Relaxed structures: PtTa2S4Se2

A uniaxial stress strained PtTa2S4Se2 along [010]. Positive strain is tensile. Indices refer to the conventional cell of the ordered crystal (C2/m). The atoms and the rest of the lattice relaxed, so that the only stress is the imposed one.

PtTa2S4Se2 (C2/m), relaxed in rev-vdW-DF2 (VASP):
{"group": "C2/m", "cell": {"a": 12.236, "b": 3.296, "c": 9.955, "beta": 115.0}, "sites": [["Pt", "2a", 0, 0, 0], ["S", "4i", 0.1677, 0.5, 0.5474], ["S", "4i", 0.2107, 0, 0.1252], ["Se", "4i", 0.0005, 0, 0.2492], ["Ta", "4i", 0.1796, 0.5, 0.2921]]}

PtTa2S4Se2 (C2/m), -1.2% uniaxial strain along [010], relaxed in r2SCAN+D3(BJ) (VASP):
{"group": "C2/m", "cell": {"a": 12.226, "b": 3.267, "c": 9.981, "beta": 114.97}, "sites": [["Pt", "2a", 0, 0, 0], ["S", "4i", 0.1668, 0.5, 0.547], ["S", "4i", 0.2092, 0, 0.1259], ["Se", "4i", 0.0018, 0, 0.2471], ["Ta", "4i", 0.1811, 0.5, 0.294]]}

PtTa2S4Se2 (C2/m), -1.2% uniaxial strain along [010], relaxed in rev-vdW-DF2 (VASP):
{"group": "C2/m", "cell": {"a": 12.26, "b": 3.256, "c": 9.971, "beta": 114.98}, "sites": [["Pt", "2a", 0, 0, 0], ["S", "4i", 0.1671, 0.5, 0.5473], ["S", "4i", 0.2105, 0, 0.1248], ["Se", "4i", 0.0003, 0, 0.7514], ["Ta", "4i", 0.1794, 0.5, 0.2922]]}

PtTa2S4Se2 (C2/m), +1.2% uniaxial strain along [010], relaxed in r2SCAN+D3(BJ) (VASP):
{"group": "C2/m", "cell": {"a": 12.166, "b": 3.346, "c": 9.946, "beta": 114.92}, "sites": [["Pt", "2a", 0, 0, 0], ["S", "4i", 0.1679, 0.5, 0.5473], ["S", "4i", 0.2098, 0, 0.1267], ["Se", "4i", 0.003, 0, 0.2483], ["Ta", "4i", 0.1815, 0.5, 0.2939]]}

PtTa2S4Se2 (C2/m), +1.2% uniaxial strain along [010], relaxed in rev-vdW-DF2 (VASP):
{"group": "C2/m", "cell": {"a": 12.205, "b": 3.335, "c": 9.939, "beta": 114.98}, "sites": [["Pt", "2a", 0, 0, 0], ["S", "4i", 0.1682, 0.5, 0.5475], ["S", "4i", 0.211, 0, 0.1256], ["Se", "4i", 0.0011, 0, 0.2498], ["Ta", "4i", 0.1798, 0.5, 0.292]]}
